Relaxed structures: KAu2PSe4

In KAu2PSe4 at 1.5 GPa, every K atom was replaced by Na, Rb, Ag or Cs. Each began in the structure of KAu2PSe4, and the atoms and the lattice relaxed at 1.5 GPa within its symmetry.

KAu2PSe4 (I222), at 1.5 GPa, relaxed in SOGGA (VASP):
{"group": "I222", "cell": {"a": 6.382, "b": 7.593, "c": 8.139}, "sites": [["Au", "4j", 0, 0.5, 0.1792], ["K", "2a", 0, 0, 0], ["P", "2c", 0, 0, 0.5], ["Se", "8k", 0.1883, 0.183, 0.3433]]}

KAu2PSe4 (I222), at 1.5 GPa, relaxed in HISS (our DFT code):
{"group": "I222", "cell": {"a": 6.418, "b": 7.998, "c": 8.343}, "sites": [["Au", "4j", 0, 0.5, 0.179], ["K", "2a", 0, 0, 0], ["P", "2c", 0, 0, 0.5], ["Se", "8k", 0.1868, 0.1686, 0.3474]]}

NaAu2PSe4 (I222), at 1.5 GPa, relaxed in HSE06 (our DFT code):
{"group": "I222", "cell": {"a": 6.402, "b": 7.058, "c": 8.946}, "sites": [["Au", "4h", 0, 0.2138, 0.5], ["Na", "2a", 0, 0, 0], ["P", "2d", 0, 0.5, 0], ["Se", "8k", 0.189, 0.3205, 0.846]]}

NaAu2PSe4 (I222), at 1.5 GPa, relaxed in PBEsol (our DFT code):
{"group": "I222", "cell": {"a": 6.367, "b": 6.905, "c": 8.462}, "sites": [["Au", "4h", 0, 0.2164, 0.5], ["Na", "2a", 0, 0, 0], ["P", "2d", 0, 0.5, 0], ["Se", "8k", 0.1918, 0.319, 0.8334]]}

NaAu2PSe4 (I222), at 1.5 GPa, relaxed in r2SCAN (our DFT code):
{"group": "I222", "cell": {"a": 6.395, "b": 6.922, "c": 8.88}, "sites": [["Au", "4h", 0, 0.2194, 0.5], ["Na", "2a", 0, 0, 0], ["P", "2d", 0, 0.5, 0], ["Se", "8k", 0.1908, 0.3185, 0.8429]]}

NaAu2PSe4 (I222), at 1.5 GPa, relaxed in SOGGA (VASP):
{"group": "I222", "cell": {"a": 6.338, "b": 6.847, "c": 8.368}, "sites": [["Au", "4h", 0, 0.2176, 0.5], ["Na", "2a", 0, 0, 0], ["P", "2d", 0, 0.5, 0], ["Se", "8k", 0.1923, 0.3193, 0.8305]]}

NaAu2PSe4 (I222), at 1.5 GPa, relaxed in HISS (our DFT code):
{"group": "I222", "cell": {"a": 6.4, "b": 7.07, "c": 8.815}, "sites": [["Au", "4h", 0, 0.2133, 0.5], ["Na", "2a", 0, 0, 0], ["P", "2d", 0, 0.5, 0], ["Se", "8k", 0.1884, 0.3218, 0.8456]]}

RbAu2PSe4 (I222), at 1.5 GPa, relaxed in HSE06 (our DFT code):
{"group": "I222", "cell": {"a": 6.407, "b": 8.079, "c": 8.674}, "sites": [["Au", "4j", 0, 0.5, 0.1726], ["P", "2c", 0, 0, 0.5], ["Rb", "2a", 0, 0, 0], ["Se", "8k", 0.1867, 0.1685, 0.3514]]}

RbAu2PSe4 (I222), at 1.5 GPa, relaxed in PBEsol (our DFT code):
{"group": "I222", "cell": {"a": 6.375, "b": 7.742, "c": 8.425}, "sites": [["Au", "4j", 0, 0.5, 0.175], ["P", "2c", 0, 0, 0.5], ["Rb", "2a", 0, 0, 0], ["Se", "8k", 0.1878, 0.1789, 0.3472]]}

RbAu2PSe4 (I222), at 1.5 GPa, relaxed in r2SCAN (our DFT code):
{"group": "I222", "cell": {"a": 6.407, "b": 8.016, "c": 8.559}, "sites": [["Au", "4j", 0, 0.5, 0.174], ["P", "2c", 0, 0, 0.5], ["Rb", "2a", 0, 0, 0], ["Se", "8k", 0.1878, 0.1716, 0.35]]}

RbAu2PSe4 (I222), at 1.5 GPa, relaxed in SOGGA (VASP):
{"group": "I222", "cell": {"a": 6.348, "b": 7.698, "c": 8.352}, "sites": [["Au", "4j", 0, 0.5, 0.1757], ["P", "2c", 0, 0, 0.5], ["Rb", "2a", 0, 0, 0], ["Se", "8k", 0.1878, 0.1806, 0.3466]]}

RbAu2PSe4 (I222), at 1.5 GPa, relaxed in HISS (our DFT code):
{"group": "I222", "cell": {"a": 6.399, "b": 8.015, "c": 8.629}, "sites": [["Au", "4j", 0, 0.5, 0.1737], ["P", "2c", 0, 0, 0.5], ["Rb", "2a", 0, 0, 0], ["Se", "8k", 0.1862, 0.1682, 0.3517]]}

AgAu2PSe4 (I222), at 1.5 GPa, relaxed in HSE06 (our DFT code):
{"group": "I222", "cell": {"a": 6.377, "b": 6.57, "c": 9.366}, "sites": [["Ag", "2a", 0, 0, 0], ["Au", "4h", 0, 0.2349, 0.5], ["P", "2d", 0, 0.5, 0], ["Se", "8k", 0.1885, 0.3041, 0.8527]]}

AgAu2PSe4 (I222), at 1.5 GPa, relaxed in PBEsol (our DFT code):
{"group": "I222", "cell": {"a": 6.127, "b": 6.414, "c": 8.9}, "sites": [["Ag", "2a", 0, 0, 0], ["Au", "4f", 0.249, 0, 0.5], ["P", "2b", 0, 0.5, 0.5], ["Se", "8k", 0.2026, 0.3046, 0.6603]]}

AgAu2PSe4 (I222), at 1.5 GPa, relaxed in r2SCAN (our DFT code):
{"group": "I222", "cell": {"a": 6.354, "b": 6.435, "c": 9.267}, "sites": [["Ag", "2a", 0, 0, 0], ["Au", "4h", 0, 0.2456, 0.5], ["P", "2d", 0, 0.5, 0], ["Se", "8k", 0.1911, 0.3029, 0.8482]]}

AgAu2PSe4 (I222), at 1.5 GPa, relaxed in SOGGA (VASP):
{"group": "I222", "cell": {"a": 5.953, "b": 6.439, "c": 8.758}, "sites": [["Ag", "2a", 0, 0, 0], ["Au", "4f", 0.248, 0, 0.5], ["P", "2b", 0, 0.5, 0.5], ["Se", "8k", 0.2038, 0.3022, 0.6654]]}

AgAu2PSe4 (I222), at 1.5 GPa, relaxed in HISS (our DFT code):
{"group": "I222", "cell": {"a": 6.382, "b": 6.581, "c": 9.215}, "sites": [["Ag", "2a", 0, 0, 0], ["Au", "4h", 0, 0.2334, 0.5], ["P", "2d", 0, 0.5, 0], ["Se", "8k", 0.1877, 0.3055, 0.8522]]}

CsAu2PSe4 (I222), at 1.5 GPa, relaxed in HSE06 (our DFT code):
{"group": "I222", "cell": {"a": 6.375, "b": 8.291, "c": 8.971}, "sites": [["Au", "4j", 0, 0.5, 0.1674], ["Cs", "2a", 0, 0, 0], ["P", "2c", 0, 0, 0.5], ["Se", "8k", 0.1862, 0.1645, 0.3559]]}

CsAu2PSe4 (I222), at 1.5 GPa, relaxed in PBEsol (our DFT code):
{"group": "I222", "cell": {"a": 6.333, "b": 7.972, "c": 8.667}, "sites": [["Au", "4j", 0, 0.5, 0.171], ["Cs", "2a", 0, 0, 0], ["P", "2c", 0, 0, 0.5], ["Se", "8k", 0.1876, 0.1741, 0.3513]]}

CsAu2PSe4 (I222), at 1.5 GPa, relaxed in r2SCAN (our DFT code):
{"group": "I222", "cell": {"a": 6.366, "b": 8.236, "c": 8.863}, "sites": [["Au", "4j", 0, 0.5, 0.169], ["Cs", "2a", 0, 0, 0], ["P", "2c", 0, 0, 0.5], ["Se", "8k", 0.1872, 0.1674, 0.3547]]}

CsAu2PSe4 (I222), at 1.5 GPa, relaxed in SOGGA (VASP):
{"group": "I222", "cell": {"a": 6.304, "b": 7.928, "c": 8.592}, "sites": [["Au", "4j", 0, 0.5, 0.1715], ["Cs", "2a", 0, 0, 0], ["P", "2c", 0, 0, 0.5], ["Se", "8k", 0.1876, 0.1757, 0.3508]]}

CsAu2PSe4 (I222), at 1.5 GPa, relaxed in HISS (our DFT code):
{"group": "I222", "cell": {"a": 6.369, "b": 8.201, "c": 8.917}, "sites": [["Au", "4j", 0, 0.5, 0.1686], ["Cs", "2a", 0, 0, 0], ["P", "2c", 0, 0, 0.5], ["Se", "8k", 0.1857, 0.1646, 0.356]]}
